Relaxed structures: NbMoS2Se2

One point defect at a time was put into strained NbMoS2Se2: S-on-Nb antisite; F interstitial; O interstitial. The perfect cell has 24 atoms. Its lattice was held, and the atoms relaxed.

A neutral S-on-Nb antisite in NbMoS2Se2 (P3m1), under -0.8% of biaxial strain in the (0001) plane, 24-atom cell, relaxed in PBE+D3(BJ) (VASP):
{"group": "P3m1", "cell": {"a": 6.52, "c": 12.354}, "sites": [["Mo", "1c", "2/3", "1/3", 0.7392], ["Mo", "3d", 0.1667, 0.3333, 0.7407], ["Nb", "3d", 0.3179, 0.159, 0.2761], ["S", "1b", "1/3", "2/3", 0.1852], ["S", "1b", "1/3", "2/3", 0.6188], ["S", "1c", "2/3", "1/3", 0.3971], ["S", "3d", 0.172, 0.344, 0.3905], ["S", "3d", 0.3322, 0.1661, 0.6179], ["Se", "1b", "1/3", "2/3", 0.8781], ["Se", "1c", "2/3", "1/3", 0.137], ["Se", "3d", 0.1471, 0.2942, 0.1128], ["Se", "3d", 0.3354, 0.1677, 0.8769]]}

A neutral F interstitial in NbMoS2Se2 (P3m1), under -0.8% of biaxial strain in the (0001) plane, 24-atom cell, relaxed in PBE+D3(BJ) (VASP):
25
Lattice="3.2601 5.6467 0 3.2601 -5.6467 0 0 0 -12.3544" pbc="T T T"
Se 3.371 -1.902 -10.791
Se 1.744 0.938 -10.795
Se 4.998 0.929 -10.794
Se 3.374 3.753 -10.796
Mo 3.369 -3.781 -9.095
Mo 4.999 -0.953 -9.1
Mo 1.748 -0.947 -9.106
Mo 3.371 1.872 -9.096
S 3.365 -1.896 -7.591
S 1.741 0.925 -7.586
S 4.997 0.928 -7.587
S 3.385 3.767 -7.606
S 2.541 2.726 -4.929
S 4.858 -1.088 -4.842
S 3.153 -3.87 -4.692
S 1.67 -1 -4.689
F 3.596 0.942 -4.538
Nb 1.694 0.916 -3.227
Nb 3.269 -1.967 -3.102
Nb 5.058 0.741 -3.053
Nb 3.362 3.859 -3.036
Se 3.376 -3.852 -1.371
Se 3.383 1.85 -1.448
Se 4.941 -1.043 -1.273
Se 1.77 -0.908 -1.34

A neutral O interstitial in NbMoS2Se2 (P3m1), under -0.8% of biaxial strain in the (0001) plane, 24-atom cell, relaxed in PBE+D3(BJ) (VASP):
25
Lattice="3.2601 5.6467 0 3.2601 -5.6467 0 0 0 -12.3544" pbc="T T T"
Se 3.182 -1.837 -10.789
Se 1.582 0.974 -10.82
Se 4.84 0.973 -10.826
Se 3.209 3.794 -10.821
Mo 3.206 -3.731 -9.126
Mo 1.563 -0.9 -9.116
Mo 4.834 -0.908 -9.128
Mo 3.205 1.916 -9.124
S 3.198 -1.846 -7.619
S 1.571 0.978 -7.616
S 4.835 0.975 -7.629
S 3.2 3.803 -7.619
S 4.739 -1.007 -4.969
S 3.2 -3.638 -4.924
S 2.993 2.067 -4.921
S 1.522 -0.886 -4.814
Nb 4.743 0.944 -3.703
Nb 3.173 -1.827 -3.308
Nb 1.571 0.984 -3.206
Nb 3.178 3.822 -3.196
O 6.172 0.225 -2.659
Se 3.456 1.784 -1.64
Se 1.668 -0.942 -1.423
Se 3.559 -3.42 -1.25
Se 4.734 -1.355 -1.237
